Computed properties of NiPt3Pd2Au2 (Fmm2)

This crystal was built from Pt2PdAu (Pmm2; itself made from PtAu by substitution) by replacing 25% of the Pt by Ni in an ordered pattern.

We optimised the atoms and lattice with plane-wave PBE in VASP, keeping the symmetry. For comparison we relaxed it with the machine-learned potential MACE-MPA-0.

Computing times, on virtual CPUs of a shared server
Method | k-points | One run
PBE (VASP) | 8×8×8 | 2.3 min on 8 CPUs
MACE-MPA-0 | n/a | under 1 s on 1 CPU
One run is the wall time to compute the 8-atom cell from scratch, at fixed geometry with those k-points, plus any analysis of its bands, orbitals and charges, which differs between methods.

The density of states is a broadened average over interpolated bands, and can be 20% or more from the value at the Fermi level itself. The orbitals' densities at the program's own Fermi level add up to more than the PBE density of states. Two such values in three are over 10% too low, and some by half. The spins were started parallel, and another order may lie lower. A review of the runs doubts the density of states, as the average over energy may be far from the value at the Fermi level itself, and can even change the other way.

data_NiPt3Pd2Au2
_symmetry_space_group_name_H-M 'Fmm2'
_symmetry_Int_Tables_number 42
_cell_length_a 5.535
_cell_length_b 9.395
_cell_length_c 9.638
_cell_angle_alpha 90
_cell_angle_beta 90
_cell_angle_gamma 90
loop_
_atom_site_label
_atom_site_fract_x
_atom_site_fract_y
_atom_site_fract_z
Pd1 0.25 0.25 0.2523
Ni1 0 0 0.6685
Pt1 0 0 0.1638
Pt2 0.2535 0 0.4105
Au1 0 0.2558 0.0044

At 0 K, MACE-MPA-0 finds no imaginary vibration in a supercell of 64 atoms. In PBE it is unstable against its elements.

Property | PBE | MACE-MPA-0
Formation energy (eV/atom) | 0.044 | 0.040
Spin moment per atom (μB) | 0.20 | n/a
Volume per atom (Å³) | 15.66 | 15.72
Bulk modulus (GPa) | n/a | 174
Density of states within 0.4 eV of E_F (states/eV per atom) | 1.23 | n/a

It has no band gap in PBE, and the states at the Fermi level are mainly Pt d, Pd d and Ni d.